Relaxed structures: Fe4Ir3Ni

In Fe4Ir3Ni, one Fe atom in 16 was replaced by Co, Cu or Os. All runs used one cell of 32 atoms, in which the atoms and the lattice relaxed.

Fe4Ir3Ni (C2/m), spin-polarized, not the ground state, relaxed in PBEsol:
{"group": "C2/m", "cell": {"a": 5.2, "b": 5.197, "c": 7.631, "beta": 109.91}, "sites": [["Fe", "8j", 0.127, 0.2499, 0.7542], ["Ir", "2b", 0, 0.5, 0], ["Ir", "4i", 0.2496, 0, 0.4991], ["Ni", "2a", 0, 0, 0]]}

Co substituting for Fe in Fe4Ir3Ni (C2/m), 1 in 16, spin-polarized, not the ground state, relaxed in PBEsol:
32
Lattice="-0.0016 -7.3487 -0.0002 7.3518 0.0016 0.0001 -1.8383 -1.8374 7.1714" pbc="T T T"
Ni 3.675 -7.343 0.006
Ir 5.505 -5.511 -0.001
Ni -0.001 -3.674 0.001
Ni 3.675 -3.679 0.005
Ir 1.834 -1.837 0.002
Ir 5.517 -1.836 0.002
Ni -0.001 0 0.002
Fe 1.841 -7.343 1.762
Fe 5.508 -7.343 1.763
Fe -0.002 -5.511 1.759
Co 3.675 -5.51 1.767
Fe 1.842 -3.679 1.761
Fe 5.509 -3.678 1.761
Fe -0.001 -1.837 1.765
Fe 3.676 -1.836 1.76
Ir -0.001 -7.351 3.58
Ir 3.674 -7.343 3.574
Ir 1.839 -5.51 3.587
Ir 5.511 -5.511 3.588
Ir -0.001 -3.672 3.58
Ir 3.676 -3.678 3.575
Ir 1.838 -1.837 3.593
Ir 5.513 -1.835 3.593
Fe 1.836 -7.349 5.401
Fe 5.513 -7.348 5.415
Fe -0.003 -5.512 5.404
Fe 3.675 -5.512 5.416
Fe 1.837 -3.674 5.413
Fe 5.514 -3.673 5.407
Fe -0.002 -1.836 5.41
Fe 3.676 -1.835 5.407
Ir 0.005 -7.349 7.17

Cu substituting for Fe in Fe4Ir3Ni (C2/m), 1 in 16, spin-polarized, not the ground state, relaxed in PBEsol:
32
Lattice="-0.0007 -7.3594 -0.0005 7.3671 0.0007 0.0008 -1.8412 -1.8396 7.1595" pbc="T T T"
Ir 1.84 -1.842 0.001
Ir 5.527 -1.838 0.001
Cu 3.684 -5.52 1.742
Fe 1.83 -7.366 1.76
Fe 5.539 -7.365 1.761
Fe -0.002 -5.521 1.765
Fe 1.827 -3.672 1.759
Fe 5.538 -3.673 1.755
Fe -0.001 -1.838 1.758
Fe 3.685 -1.838 1.761
Ir 0.001 -7.364 3.571
Ir 3.682 -7.368 3.602
Ir 1.835 -5.519 3.613
Ir 5.531 -5.519 3.612
Ir -0.001 -3.675 3.57
Ir 3.684 -3.671 3.599
Ir 1.835 -1.84 3.585
Ir 5.533 -1.838 3.586
Fe 1.839 -7.363 5.408
Fe 5.528 -7.364 5.412
Fe -0.002 -5.515 5.383
Fe 3.683 -5.514 5.396
Fe 1.84 -3.675 5.407
Fe 5.527 -3.675 5.399
Fe 0 -1.844 5.403
Fe 3.686 -1.845 5.382
Ir -0.024 -7.357 7.139
Ir 3.709 -7.36 7.137
Ni 1.842 -5.515 7.145
Ni 1.844 -1.843 7.147
Ni 5.525 -5.508 7.157
Ni 5.525 -1.85 7.159

Os substituting for Fe in Fe4Ir3Ni (C2/m), 1 in 16, spin-polarized, not the ground state, relaxed in PBEsol:
32
Lattice="-0.0014 -7.3532 0.0007 7.371 0.0014 -0.0001 -1.8432 -1.8393 7.2279" pbc="T T T"
Ni -0.002 -7.351 0.003
Ni -0.001 -3.679 0.007
Ir 1.836 -1.831 0
Ir 5.535 -1.846 0.009
Fe 1.848 -7.353 1.783
Fe 5.522 -7.354 1.779
Fe 0.001 -5.514 1.771
Os 3.683 -5.513 1.77
Fe 1.846 -3.675 1.778
Fe 5.522 -3.676 1.788
Fe 0.003 -1.84 1.783
Fe 3.681 -1.839 1.768
Ir 0.002 -7.356 3.603
Ir 3.68 -7.358 3.612
Ir 1.824 -5.515 3.635
Ir 5.545 -5.514 3.631
Ir 0.001 -3.674 3.615
Ir 3.683 -3.672 3.622
Ir 1.847 -1.839 3.629
Ir 5.523 -1.838 3.621
Fe 1.843 -7.356 5.436
Fe 5.525 -7.356 5.43
Fe -0.007 -1.84 5.438
Fe -0.009 -5.513 5.47
Fe 3.691 -5.513 5.459
Fe 1.843 -3.675 5.456
Fe 5.526 -3.673 5.455
Fe 3.693 -1.84 5.469
Ir -0.013 -7.36 7.197
Ir 3.696 -7.344 7.206
Ni 1.842 -5.503 7.218
Ni 1.844 -1.85 7.214

Os substituting for Fe in Fe4Ir3Ni (C2/m), 1 in 16, spin-polarized, not the ground state, relaxed in r2SCAN (doubtful):
32
Lattice="-0.0027 -7.8249 -0.006 7.8792 0.0027 0.0007 -1.9698 -1.9511 6.8168" pbc="T T T"
Ni 0.003 -7.809 0.041
Ni 0.002 -3.921 0.094
Ir 1.971 -1.942 0.097
Ir 5.907 -1.939 0.119
Fe 0.005 -5.908 1.631
Fe 5.849 -4.003 1.642
Fe 2.029 -7.726 1.692
Fe 5.841 -7.722 1.677
Os 3.926 -5.911 1.69
Fe 2.027 -4.004 1.653
Fe 0.016 -1.905 1.706
Fe 3.923 -1.925 1.687
Ir -0.001 -3.926 3.298
Ir 5.896 -1.953 3.325
Ir -0.003 -7.801 3.424
Ir 5.924 -5.857 3.433
Ir 3.94 -3.911 3.361
Ir 1.986 -1.967 3.389
Ir 3.936 -7.799 3.489
Ir 1.96 -5.854 3.493
Fe 1.945 -7.866 5.095
Fe 5.924 -7.85 5.121
Fe 3.999 -2.054 5.144
Fe -0.056 -2.044 5.101
Fe -0.06 -5.771 5.171
Fe 4 -5.761 5.201
Fe 1.956 -3.877 5.164
Fe 5.925 -3.874 5.18
Ir 0.008 -7.833 6.698
Ir 3.922 -7.832 6.681
Ni 1.964 -5.861 6.732
Ni 1.963 -1.966 6.752
